Relaxed structures: Zr8Al2C3N3

One point defect at a time was put into Zr8Al2C3N3: N vacancy (site 1 of 2); C-on-N antisite (site 1 of 2); Al vacancy. The perfect cell has 48 atoms. Its lattice was held, and the atoms relaxed.

Zr8Al2C3N3 (P-3m1), relaxed in r2SCAN:
{"group": "P-3m1", "cell": {"a": 3.299, "c": 25.041}, "sites": [["Al", "2d", "1/3", "2/3", 0.2537], ["C", "1a", 0, 0, 0], ["C", "2d", "1/3", "2/3", 0.8884], ["N", "1b", 0, 0, 0.5], ["N", "2d", "1/3", "2/3", 0.6039], ["Zr", "2c", 0, 0, 0.1588], ["Zr", "2c", 0, 0, 0.3461], ["Zr", "2d", "1/3", "2/3", 0.0528], ["Zr", "2d", "1/3", "2/3", 0.4464]]}

Zr8Al2C3N3 (P-3m1), relaxed in PBEsol:
{"group": "P-3m1", "cell": {"a": 3.274, "c": 24.856}, "sites": [["Al", "2d", "1/3", "2/3", 0.2535], ["C", "1a", 0, 0, 0], ["C", "2d", "1/3", "2/3", 0.8887], ["N", "1b", 0, 0, 0.5], ["N", "2d", "1/3", "2/3", 0.6044], ["Zr", "2c", 0, 0, 0.1586], ["Zr", "2c", 0, 0, 0.3465], ["Zr", "2d", "1/3", "2/3", 0.0527], ["Zr", "2d", "1/3", "2/3", 0.4466]]}

A neutral N vacancy (site 1 of 2) in Zr8Al2C3N3 (P-3m1), 48-atom cell, relaxed in r2SCAN:
{"group": "P-31m", "cell": {"a": 5.714, "c": 25.041}, "sites": [["Al", "6k", 0, 0.325, 0.2536], ["C", "1a", 0, 0, 0], ["C", "2c", "1/3", "2/3", 0], ["C", "6k", 0, 0.3339, 0.8884], ["N", "2d", "1/3", "2/3", 0.5], ["N", "6k", 0, 0.3346, 0.6048], ["Zr", "2e", 0, 0, 0.1583], ["Zr", "2e", 0, 0, 0.3476], ["Zr", "4h", "1/3", "2/3", 0.1591], ["Zr", "4h", "1/3", "2/3", 0.3451], ["Zr", "6k", 0, 0.3334, 0.0528], ["Zr", "6k", 0, 0.3452, 0.4464]]}

A neutral N vacancy (site 1 of 2) in Zr8Al2C3N3 (P-3m1), 48-atom cell, relaxed in PBEsol:
{"group": "P-31m", "cell": {"a": 5.67, "c": 24.856}, "sites": [["Al", "6k", 0, 0.3269, 0.2534], ["C", "1a", 0, 0, 0], ["C", "2c", "1/3", "2/3", 0], ["C", "6k", 0, 0.3337, 0.8887], ["N", "2d", "1/3", "2/3", 0.5], ["N", "6k", 0, 0.3342, 0.605], ["Zr", "2e", 0, 0, 0.1582], ["Zr", "2e", 0, 0, 0.3481], ["Zr", "4h", "1/3", "2/3", 0.1588], ["Zr", "4h", "1/3", "2/3", 0.3455], ["Zr", "6k", 0, 0.3334, 0.0527], ["Zr", "6k", 0, 0.3462, 0.4464]]}

A neutral C-on-N antisite (site 1 of 2) in Zr8Al2C3N3 (P-3m1), 48-atom cell, relaxed in r2SCAN:
{"group": "P-31m", "cell": {"a": 5.714, "c": 25.041}, "sites": [["Al", "6k", 0, 0.3345, 0.2532], ["C", "1a", 0, 0, 0], ["C", "1b", 0, 0, 0.5], ["C", "2c", "1/3", "2/3", 0], ["C", "6k", 0, 0.3332, 0.8885], ["N", "2d", "1/3", "2/3", 0.5], ["N", "6k", 0, 0.3324, 0.6047], ["Zr", "2e", 0, 0, 0.1587], ["Zr", "2e", 0, 0, 0.3446], ["Zr", "4h", "1/3", "2/3", 0.1585], ["Zr", "4h", "1/3", "2/3", 0.3454], ["Zr", "6k", 0, 0.3302, 0.4464], ["Zr", "6k", 0, 0.3333, 0.0527]]}

A neutral C-on-N antisite (site 1 of 2) in Zr8Al2C3N3 (P-3m1), 48-atom cell, relaxed in PBEsol:
{"group": "P-31m", "cell": {"a": 5.67, "c": 24.856}, "sites": [["Al", "6k", 0, 0.334, 0.2531], ["C", "1a", 0, 0, 0], ["C", "1b", 0, 0, 0.5], ["C", "2c", "1/3", "2/3", 0], ["C", "6k", 0, 0.3333, 0.8888], ["N", "2d", "1/3", "2/3", 0.5], ["N", "6k", 0, 0.3323, 0.6051], ["Zr", "2e", 0, 0, 0.1584], ["Zr", "2e", 0, 0, 0.3451], ["Zr", "4h", "1/3", "2/3", 0.1583], ["Zr", "4h", "1/3", "2/3", 0.3458], ["Zr", "6k", 0, 0.3312, 0.4466], ["Zr", "6k", 0, 0.3333, 0.0527]]}

A neutral Al vacancy in Zr8Al2C3N3 (P-3m1), 48-atom cell, relaxed in r2SCAN:
{"group": "P31m", "cell": {"a": 5.714, "c": 25.041}, "sites": [["Al", "2b", "1/3", "2/3", 0.746], ["Al", "3c", 0, 0.6657, 0.2536], ["C", "1a", 0, 0, 0.1102], ["C", "2b", "1/3", "2/3", 0.1101], ["C", "3c", 0, 0.3331, 0.998], ["C", "3c", 0, 0.6654, 0.8854], ["N", "1a", 0, 0, 0.3977], ["N", "2b", "1/3", "2/3", 0.3976], ["N", "3c", 0, 0.3324, 0.5016], ["N", "3c", 0, 0.6615, 0.6067], ["Zr", "1a", 0, 0, 0.5565], ["Zr", "1a", 0, 0, 0.9452], ["Zr", "2b", "1/3", "2/3", 0.5558], ["Zr", "2b", "1/3", "2/3", 0.9456], ["Zr", "3c", 0, 0.3332, 0.3471], ["Zr", "3c", 0, 0.3336, 0.1576], ["Zr", "3c", 0, 0.3364, 0.6561], ["Zr", "3c", 0, 0.3389, 0.8393], ["Zr", "3c", 0, 0.6668, 0.0512], ["Zr", "3c", 0, 0.6669, 0.4482]]}

A neutral Al vacancy in Zr8Al2C3N3 (P-3m1), 48-atom cell, relaxed in PBEsol:
{"group": "P31m", "cell": {"a": 5.67, "c": 24.856}, "sites": [["Al", "2b", "1/3", "2/3", 0.7461], ["Al", "3c", 0, 0.666, 0.2535], ["C", "1a", 0, 0, 0.1099], ["C", "2b", "1/3", "2/3", 0.1098], ["C", "3c", 0, 0.3331, 0.9981], ["C", "3c", 0, 0.6652, 0.886], ["N", "1a", 0, 0, 0.3972], ["N", "2b", "1/3", "2/3", 0.397], ["N", "3c", 0, 0.3324, 0.5016], ["N", "3c", 0, 0.6623, 0.6072], ["Zr", "1a", 0, 0, 0.5561], ["Zr", "1a", 0, 0, 0.9453], ["Zr", "2b", "1/3", "2/3", 0.5555], ["Zr", "2b", "1/3", "2/3", 0.9455], ["Zr", "3c", 0, 0.3332, 0.3476], ["Zr", "3c", 0, 0.3335, 0.1573], ["Zr", "3c", 0, 0.3362, 0.6556], ["Zr", "3c", 0, 0.3371, 0.8394], ["Zr", "3c", 0, 0.6668, 0.4485], ["Zr", "3c", 0, 0.6668, 0.0511]]}
